Hexagonal Rb3KMn2O6 from first principles

The starting structure is that of K2PbO3 (P63/mcm), with Pb replaced by Mn, and the K on one of its sites replaced by Rb.

VASP relaxed the atoms and the lattice in PBE+U, with PBE PAW potentials (O, K_sv, Mn_pv, Rb_sv), a 520 eV cutoff, Gaussian smearing of 0.05 eV, U = 3.9 eV on Mn d and 5×5×2 k-points along the computed cell's own vectors. r2SCAN was run once at that geometry, with no U, from the same starting spins. The spins are collinear and spin–orbit coupling is left out, so no moment has an orbital part. An atom's moment is the part within a sphere round it, so the atoms' moments needn't add up to the cell's. In a test, such moments on V to Ni lay typically 0.2 to 0.4 μB from measured ordered moments. In a test, a search of spin orders like the one below ended with antiparallel spins for three in four known antiferromagnets, and with parallel ones for seven in eight ferromagnets.

Computing times, on virtual CPUs of a shared Intel Xeon server
Method | k-points | Work | Runs | Total CPU time
PBE+U (VASP) | 5×5×2 | 1 cell of 24 atoms, relaxed | 4 | 85 min
r2SCAN (VASP) | 5×5×2 | 1 cell of 24 atoms, fixed geometry | 1 | 52 min
A total includes any relaxation, mostly from another method's geometry, and further runs for band edges, spin states, other properties or references, whose cells and meshes can differ.

The PBE+U formation energy is against the pure elements, each relaxed by the same method but with no U on Mn. It includes the fitted corrections of Wang et al. (2021) that the Materials Project uses: −0.687 eV for each O and −1.668 eV for each Mn. In a test on known compounds, such values lay typically 0.05 eV per atom from measured enthalpies, and over 0.18 in one case of ten. It doesn't show whether the crystal is stable against other compounds.

The crystal is hexagonal (P63/mcm). Its 24-atom cell in fractional coordinates:
a, b, c = 5.754, 5.754, 12.704 Å; α, β, γ = 90°, 90°, 120°
O 0.5973 0.5973 0.4142
O 0 0.4027 0.4142
O 0.5973 0 0.5858
O 0.4027 0.4027 0.9142
O 0 0.5973 0.9142
O 0 0.5973 0.5858
O 0 0.4027 0.0858
O 0.4027 0.4027 0.5858
O 0.5973 0.5973 0.0858
O 0.5973 0 0.9142
O 0.4027 0 0.0858
O 0.4027 0 0.4142
K 0 0 0.5
K 0 0 0
Mn 0.3333 0.6667 0
Mn 0.6667 0.3333 0
Mn 0.3333 0.6667 0.5
Mn 0.6667 0.3333 0.5
Rb 0.6823 0.6823 0.75
Rb 0.3177 0 0.75
Rb 0.3177 0.3177 0.25
Rb 0 0.3177 0.75
Rb 0.6823 0 0.25
Rb 0 0.6823 0.25

Spin moments in μB, in the same order of atoms:
PBE+U: −0.19 −0.19 −0.19 −0.19 −0.19 −0.19 −0.19 −0.19 −0.19 −0.19 −0.19 −0.19 0.00 0.00 3.60 3.60 3.60 3.60 0.00 0.00 0.00 0.00 0.00 0.00
r2SCAN: −0.08 −0.08 −0.08 −0.08 −0.08 −0.08 −0.08 −0.08 −0.08 −0.08 −0.08 −0.08 0.00 0.00 3.21 3.21 3.21 3.21 0.00 0.00 0.00 0.00 0.00 0.00

Property | Method and value
Net spin moment of the 24-atom cell | PBE+U gives 12.00 μB, r2SCAN gives 12.00 μB
Formation energy | PBE+U gives −1.591 eV/atom
Volume | PBE+U gives 15.18 Å³ per atom

In PBE+U the state given has parallel spins, and a gap at the computed k-points. Its spins started with sizes of 5 μB on Mn. The crystal was first relaxed from a start with parallel spins, and two other patterns of signs were then tried at that geometry. The first state is the one given. The nearest other had antiparallel spins that cancel, and lay within 1 meV per atom of Mn of it, above or below. So small a difference leaves the true order open. The relaxation kept the symmetry of the atoms and their starting spins. Any distortions of under 0.02 Å were then averaged out.